Relaxed structures: Hg3SeTe2

A uniaxial stress strained Hg3SeTe2 along [100]. Positive strain is tensile. Indices refer to the conventional cell of the ordered crystal (I-4m2). On the cubic axes of the simpler crystal in which Se and Te aren't told apart, [100] is of the type <110>. The atoms and the rest of the lattice relaxed, so that the only stress is the imposed one.

Hg3SeTe2 (I-4m2), relaxed in BEEF-vdW (VASP):
{"group": "I-4m2", "cell": {"a": 4.698, "c": 19.657}, "sites": [["Hg", "2a", 0, 0, 0], ["Hg", "4e", 0, 0, 0.3265], ["Se", "2d", 0, 0.5, 0.75], ["Te", "4f", 0, 0.5, 0.087]]}

Hg3SeTe2 (I-4m2), relaxed in HISS+SOC (our DFT code):
{"group": "I-4m2", "cell": {"a": 4.509, "c": 19.065}, "sites": [["Hg", "2a", 0, 0, 0], ["Hg", "4e", 0, 0, 0.3265], ["Se", "2d", 0, 0.5, 0.75], ["Te", "4f", 0, 0.5, 0.0869]]}

Hg3SeTe2 (I-4m2), relaxed in BLYP (SIESTA):
{"group": "I-4m2", "cell": {"a": 4.765, "c": 20.023}, "sites": [["Hg", "2a", 0, 0, 0], ["Hg", "4e", 0, 0, 0.3262], ["Se", "2d", 0, 0.5, 0.75], ["Te", "4f", 0, 0.5, 0.0871]]}

Hg3SeTe2 (I-4m2), -0.75% uniaxial strain along [100], relaxed in r2SCAN (our DFT code):
{"group": "Imm2", "cell": {"a": 4.544, "b": 4.578, "c": 19.274}, "sites": [["Hg", "2a", 0, 0, 0.3259], ["Hg", "2a", 0, 0, 0.6735], ["Hg", "2a", 0, 0, 0.9997], ["Se", "2b", 0, 0.5, 0.2503], ["Te", "2b", 0, 0.5, 0.5874], ["Te", "2b", 0, 0.5, 0.9132]]}

Hg3SeTe2 (I-4m2), -0.75% uniaxial strain along [100], relaxed in PBEsol (our DFT code):
{"group": "Imm2", "cell": {"a": 4.504, "b": 4.538, "c": 19.084}, "sites": [["Hg", "2a", 0, 0, 0.326], ["Hg", "2a", 0, 0, 0.6734], ["Hg", "2a", 0, 0, 0.9997], ["Se", "2b", 0, 0.5, 0.2503], ["Te", "2b", 0, 0.5, 0.5873], ["Te", "2b", 0, 0.5, 0.9133]]}

Hg3SeTe2 (I-4m2), -0.75% uniaxial strain along [100], relaxed in BEEF-vdW (VASP):
{"group": "Imm2", "cell": {"a": 4.663, "b": 4.698, "c": 19.765}, "sites": [["Hg", "2a", 0, 0, 0.3262], ["Hg", "2a", 0, 0, 0.6732], ["Hg", "2a", 0, 0, 0.9997], ["Se", "2b", 0, 0.5, 0.2503], ["Te", "2b", 0, 0.5, 0.5873], ["Te", "2b", 0, 0.5, 0.9133]]}

Hg3SeTe2 (I-4m2), -0.75% uniaxial strain along [100], relaxed in HISS+SOC (our DFT code):
{"group": "Imm2", "cell": {"a": 4.474, "b": 4.506, "c": 19.17}, "sites": [["Hg", "2b", 0, 0.5, 0.3263], ["Hg", "2b", 0, 0.5, 0.6733], ["Hg", "2b", 0, 0.5, 0.9998], ["Se", "2a", 0, 0, 0.2502], ["Te", "2a", 0, 0, 0.5872], ["Te", "2a", 0, 0, 0.9133]]}

Hg3SeTe2 (I-4m2), -1.5% uniaxial strain along [100], relaxed in r2SCAN (our DFT code):
{"group": "Imm2", "cell": {"a": 4.509, "b": 4.577, "c": 19.381}, "sites": [["Hg", "2b", 0, 0.5, 0.3257], ["Hg", "2b", 0, 0.5, 0.6731], ["Hg", "2b", 0, 0.5, 0.9994], ["Se", "2a", 0, 0, 0.2506], ["Te", "2a", 0, 0, 0.5877], ["Te", "2a", 0, 0, 0.9135]]}

Hg3SeTe2 (I-4m2), -1.5% uniaxial strain along [100], relaxed in PBEsol (our DFT code):
{"group": "Imm2", "cell": {"a": 4.47, "b": 4.537, "c": 19.189}, "sites": [["Hg", "2b", 0, 0.5, 0.3258], ["Hg", "2b", 0, 0.5, 0.6731], ["Hg", "2b", 0, 0.5, 0.9994], ["Se", "2a", 0, 0, 0.2505], ["Te", "2a", 0, 0, 0.5876], ["Te", "2a", 0, 0, 0.9136]]}

Hg3SeTe2 (I-4m2), -1.5% uniaxial strain along [100], relaxed in BEEF-vdW (VASP):
{"group": "Imm2", "cell": {"a": 4.628, "b": 4.697, "c": 19.871}, "sites": [["Hg", "2b", 0, 0.5, 0.326], ["Hg", "2b", 0, 0.5, 0.6729], ["Hg", "2b", 0, 0.5, 0.9995], ["Se", "2a", 0, 0, 0.2505], ["Te", "2a", 0, 0, 0.5875], ["Te", "2a", 0, 0, 0.9136]]}

Hg3SeTe2 (I-4m2), -1.5% uniaxial strain along [100], relaxed in HISS+SOC (our DFT code):
{"group": "Imm2", "cell": {"a": 4.441, "b": 4.505, "c": 19.269}, "sites": [["Hg", "2b", 0, 0.5, 0.326], ["Hg", "2b", 0, 0.5, 0.673], ["Hg", "2b", 0, 0.5, 0.9995], ["Se", "2a", 0, 0, 0.2505], ["Te", "2a", 0, 0, 0.5874], ["Te", "2a", 0, 0, 0.9136]]}

Hg3SeTe2 (I-4m2), -2.25% uniaxial strain along [100], relaxed in r2SCAN (our DFT code):
{"group": "Imm2", "cell": {"a": 4.475, "b": 4.576, "c": 19.487}, "sites": [["Hg", "2b", 0, 0.5, 0.3255], ["Hg", "2b", 0, 0.5, 0.6728], ["Hg", "2b", 0, 0.5, 0.9992], ["Se", "2a", 0, 0, 0.2508], ["Te", "2a", 0, 0, 0.5879], ["Te", "2a", 0, 0, 0.9138]]}

Hg3SeTe2 (I-4m2), -2.25% uniaxial strain along [100], relaxed in BEEF-vdW (VASP):
{"group": "Imm2", "cell": {"a": 4.593, "b": 4.695, "c": 19.977}, "sites": [["Hg", "2b", 0, 0.5, 0.3258], ["Hg", "2b", 0, 0.5, 0.6726], ["Hg", "2b", 0, 0.5, 0.9992], ["Se", "2a", 0, 0, 0.2508], ["Te", "2a", 0, 0, 0.5877], ["Te", "2a", 0, 0, 0.9139]]}

Hg3SeTe2 (I-4m2), -2.25% uniaxial strain along [100], relaxed in BLYP (SIESTA):
{"group": "Imm2", "cell": {"a": 4.657, "b": 4.763, "c": 20.348}, "sites": [["Hg", "2b", 0, 0.5, 0.3255], ["Hg", "2b", 0, 0.5, 0.6729], ["Hg", "2b", 0, 0.5, 0.9992], ["Se", "2a", 0, 0, 0.2507], ["Te", "2a", 0, 0, 0.5878], ["Te", "2a", 0, 0, 0.9138]]}

Hg3SeTe2 (I-4m2), -2.25% uniaxial strain along [100], other dimensions held, relaxed in r2SCAN (our DFT code):
{"group": "Imm2", "cell": {"a": 4.475, "b": 4.578, "c": 19.169}, "sites": [["Hg", "2b", 0, 0.5, 0.3252], ["Hg", "2b", 0, 0.5, 0.6729], ["Hg", "2b", 0, 0.5, 0.9991], ["Se", "2a", 0, 0, 0.2509], ["Te", "2a", 0, 0, 0.5881], ["Te", "2a", 0, 0, 0.9138]]}

Hg3SeTe2 (I-4m2), -2.25% uniaxial strain along [100], other dimensions held, relaxed in PBEsol (our DFT code):
{"group": "Imm2", "cell": {"a": 4.436, "b": 4.538, "c": 18.978}, "sites": [["Hg", "2b", 0, 0.5, 0.3253], ["Hg", "2b", 0, 0.5, 0.6729], ["Hg", "2b", 0, 0.5, 0.9991], ["Se", "2a", 0, 0, 0.2509], ["Te", "2a", 0, 0, 0.588], ["Te", "2a", 0, 0, 0.9139]]}

Hg3SeTe2 (I-4m2), -2.25% uniaxial strain along [100], other dimensions held, relaxed in BEEF-vdW (VASP):
{"group": "Imm2", "cell": {"a": 4.593, "b": 4.698, "c": 19.657}, "sites": [["Hg", "2b", 0, 0.5, 0.3256], ["Hg", "2b", 0, 0.5, 0.6727], ["Hg", "2b", 0, 0.5, 0.9992], ["Se", "2a", 0, 0, 0.2508], ["Te", "2a", 0, 0, 0.5879], ["Te", "2a", 0, 0, 0.9139]]}

Hg3SeTe2 (I-4m2), -2.25% uniaxial strain along [100], other dimensions held, relaxed in HISS+SOC (our DFT code):
{"group": "Imm2", "cell": {"a": 4.407, "b": 4.508, "c": 19.069}, "sites": [["Hg", "2b", 0, 0.5, 0.3256], ["Hg", "2b", 0, 0.5, 0.6727], ["Hg", "2b", 0, 0.5, 0.9991], ["Se", "2a", 0, 0, 0.2508], ["Te", "2a", 0, 0, 0.5878], ["Te", "2a", 0, 0, 0.9139]]}
